Relaxed structures: Au3Cu

Films of Au3Cu were cut with (001) or (100) faces. Each has the bulk's composition, and bare surfaces. Indices refer to the conventional cell of the ordered crystal (Pmmn). On the hexagonal axes of the simpler crystal in which Cu and Au aren't told apart, (001) is of the type {10-10} and (100) is of the type {0001}. The in-plane lattice was held at the bulk's, and all atoms relaxed.

The (001) surface of Au3Cu (Pmmn), 9.8 Å film, relaxed in r2SCAN:
16
Lattice="4.6903 0 0 0 5.5915 0 0 0 21.1283" pbc="T T F"
Au 2.345 1.385 6.612
Au 2.345 4.207 6.612
Au 0 2.796 7.079
Cu 0 0 7.283
Au 2.345 0 8.995
Cu 2.345 2.796 9.002
Au 0 1.413 9.662
Au 0 4.178 9.662
Au 2.345 1.383 11.466
Au 2.345 4.209 11.466
Cu 0 0 12.126
Au 0 2.796 12.133
Cu 2.345 2.796 13.845
Au 2.345 0 14.049
Au 0 1.411 14.516
Au 0 4.181 14.516

The (001) surface of Au3Cu (Pmmn), 9.8 Å film, relaxed in PBEsol:
16
Lattice="4.644 0 0 0 5.5565 0 0 0 21.1283" pbc="T T F"
Au 2.322 1.379 6.642
Au 2.322 4.178 6.642
Au 0 2.778 7.161
Cu 0 0 7.324
Au 2.322 0 8.996
Cu 2.322 2.778 8.999
Au 0 1.4 9.69
Au 0 4.156 9.69
Au 2.322 1.378 11.438
Au 2.322 4.179 11.438
Cu 0 0 12.129
Au 0 2.778 12.132
Cu 2.322 2.778 13.804
Au 2.322 0 13.967
Au 0 1.4 14.486
Au 0 4.157 14.486

The (100) surface of Au3Cu (Pmmn), 11.6 Å film, relaxed in r2SCAN:
20
Lattice="5.5915 0 0 0 4.9351 0 0 0 22.2651" pbc="T T F"
Au 0 0.796 6.399
Au 1.409 3.3 6.406
Au 4.182 3.3 6.406
Cu 2.796 0.82 6.592
Au 1.388 1.651 8.798
Au 4.203 1.651 8.798
Cu 0 4.126 8.778
Au 2.796 4.17 8.806
Au 0 0.731 11.133
Cu 2.796 0.784 11.133
Au 1.403 3.26 11.133
Au 4.188 3.26 11.133
Au 1.388 1.651 13.467
Au 4.203 1.651 13.467
Cu 0 4.126 13.487
Au 2.796 4.17 13.459
Cu 2.796 0.82 15.674
Au 0 0.796 15.866
Au 1.409 3.3 15.859
Au 4.182 3.3 15.859

The (100) surface of Au3Cu (Pmmn), 11.6 Å film, relaxed in PBEsol:
20
Lattice="5.5565 0 0 0 4.8769 0 0 0 22.2651" pbc="T T F"
Au 0 0.793 6.446
Au 1.399 3.264 6.457
Au 4.157 3.264 6.457
Cu 2.778 0.814 6.62
Au 1.379 1.628 8.817
Au 4.177 1.628 8.817
Cu 0 4.073 8.798
Au 2.778 4.111 8.826
Au 0 0.729 11.133
Cu 2.778 0.779 11.133
Au 1.395 3.221 11.133
Au 4.162 3.221 11.133
Au 1.379 1.628 13.448
Au 4.177 1.628 13.448
Au 2.778 4.111 13.439
Cu 0 4.073 13.468
Cu 2.778 0.814 15.645
Au 0 0.793 15.819
Au 1.399 3.264 15.808
Au 4.157 3.264 15.808
